Relaxed structures: TiNiAl2

Films of TiNiAl2 with (110) faces were cut to different thicknesses. Each has the bulk's composition, and bare surfaces. Indices refer to the conventional cell of the ordered crystal (P4/mmm). The in-plane lattice was held at the bulk's, and all atoms relaxed.

TiNiAl2 (P4/mmm), relaxed in PBEsol:
{"group": "P4/mmm", "cell": {"a": 2.825, "c": 6.867}, "sites": [["Al", "2h", 0.5, 0.5, 0.2874], ["Ni", "1b", 0, 0, 0.5], ["Ti", "1a", 0, 0, 0]]}

The (110) surface of TiNiAl2 (P4/mmm), 4.0 Å film, spin-polarized, relaxed in PBEsol:
8
Lattice="6.867 0 0 0 3.9954 0 0 0 14.9977" pbc="T T F"
Al 2.038 0 6.487
Al 4.829 0 6.487
Ni 3.434 1.998 6.523
Ti 0 1.998 6.621
Ti 0 0 8.377
Ni 3.434 0 8.474
Al 2.038 1.998 8.51
Al 4.829 1.998 8.51

The (110) surface of TiNiAl2 (P4/mmm), 6.0 Å film, relaxed in PBEsol:
12
Lattice="6.867 0 0 0 3.9954 0 0 0 16.9954" pbc="T T F"
Al 2.021 0 6.453
Al 4.846 0 6.453
Ti 0 1.998 6.57
Ni 3.434 1.998 6.597
Ti 0 0 8.498
Ni 3.434 0 8.498
Al 1.991 1.998 8.498
Al 4.876 1.998 8.498
Ti 0 1.998 10.426
Ni 3.434 1.998 10.398
Al 2.021 0 10.542
Al 4.846 0 10.542

The (110) surface of TiNiAl2 (P4/mmm), 8.0 Å film, relaxed in PBEsol:
16
Lattice="6.867 0 0 0 3.9954 0 0 0 18.9931" pbc="T T F"
Al 2.02 0 6.463
Al 4.847 0 6.463
Ti 0 1.998 6.585
Ni 3.434 1.998 6.593
Ti 0 0 8.479
Ni 3.434 0 8.54
Al 1.979 1.998 8.479
Al 4.888 1.998 8.479
Al 1.979 0 10.514
Al 4.888 0 10.514
Ti 0 1.998 10.514
Ni 3.434 1.998 10.453
Ti 0 0 12.408
Ni 3.434 0 12.4
Al 2.02 1.998 12.53
Al 4.847 1.998 12.53

The (110) surface of TiNiAl2 (P4/mmm), 10.0 Å film, relaxed in PBEsol:
20
Lattice="6.867 0 0 0 3.9954 0 0 0 20.9908" pbc="T T F"
Al 2.021 0 6.461
Al 4.846 0 6.461
Ti 0 1.998 6.562
Ni 3.434 1.998 6.602
Ti 0 0 8.491
Ni 3.434 0 8.539
Al 1.976 1.998 8.486
Al 4.891 1.998 8.486
Al 1.968 0 10.495
Al 4.899 0 10.495
Ti 0 1.998 10.495
Ni 3.434 1.998 10.495
Ti 0 0 12.5
Ni 3.434 0 12.452
Al 1.976 1.998 12.505
Al 4.891 1.998 12.505
Ti 0 1.998 14.429
Ni 3.434 1.998 14.389
Al 2.021 0 14.53
Al 4.846 0 14.53
